Relaxed structures: WMoSi4

Films of WMoSi4 with (110) faces were cut to different thicknesses. Each has the bulk's composition, and bare surfaces. The in-plane lattice was held at the bulk's, and all atoms relaxed.

WMoSi4 (P4/mmm), relaxed in LDA (GPAW):
{"group": "P4/mmm", "cell": {"a": 3.182, "c": 7.778}, "sites": [["Mo", "1a", 0, 0, 0], ["Si", "2g", 0, 0, 0.3342], ["Si", "2h", 0.5, 0.5, 0.1644], ["W", "1d", 0.5, 0.5, 0.5]]}

The (110) surface of WMoSi4 (P4/mmm), 4.5 Å film, relaxed in LDA (GPAW):
12
Lattice="7.7781 0 0 0 4.5002 0 0 0 15.254" pbc="T T F"
Si 2.597 2.25 6.331
Si 5.181 2.25 6.331
Mo 0 2.25 6.528
Si 1.272 0 6.591
Si 6.506 0 6.591
W 3.889 0 6.759
W 3.889 2.25 8.495
Mo 0 0 8.726
Si 1.272 2.25 8.663
Si 6.506 2.25 8.663
Si 2.597 0 8.923
Si 5.181 0 8.923

The (110) surface of WMoSi4 (P4/mmm), 6.8 Å film, relaxed in LDA (GPAW):
18
Lattice="7.7781 0 0 0 4.5002 0 0 0 17.5079" pbc="T T F"
Si 1.272 0 6.517
Si 6.506 0 6.517
Si 2.621 2.25 6.464
Si 5.157 2.25 6.464
W 3.889 0 6.624
Mo 0 2.25 6.598
Mo 0 0 8.754
Si 2.598 0 8.754
Si 5.18 0 8.754
Si 1.274 2.25 8.754
W 3.889 2.25 8.754
Si 6.504 2.25 8.754
W 3.889 0 10.884
Mo 0 2.25 10.91
Si 1.272 0 10.99
Si 6.506 0 10.99
Si 2.621 2.25 11.044
Si 5.157 2.25 11.044

The (110) surface of WMoSi4 (P4/mmm), 9.0 Å film, relaxed in LDA (GPAW):
24
Lattice="7.7781 0 0 0 4.5002 0 0 0 19.7619" pbc="T T F"
Si 1.259 0 6.514
Si 6.519 0 6.514
Si 2.633 2.25 6.456
Si 5.145 2.25 6.456
W 3.889 0 6.625
Mo 0 2.25 6.603
Si 1.281 2.25 8.731
Si 6.497 2.25 8.731
Mo 0 0 8.782
Si 2.593 0 8.75
Si 5.185 0 8.75
W 3.889 2.25 8.766
Si 1.281 0 11.031
W 3.889 0 10.996
Si 6.497 0 11.031
Mo 0 2.25 10.98
Si 2.593 2.25 11.012
Si 5.185 2.25 11.012
W 3.889 2.25 13.137
Mo 0 0 13.159
Si 1.259 2.25 13.248
Si 6.519 2.25 13.248
Si 2.633 0 13.306
Si 5.145 0 13.306
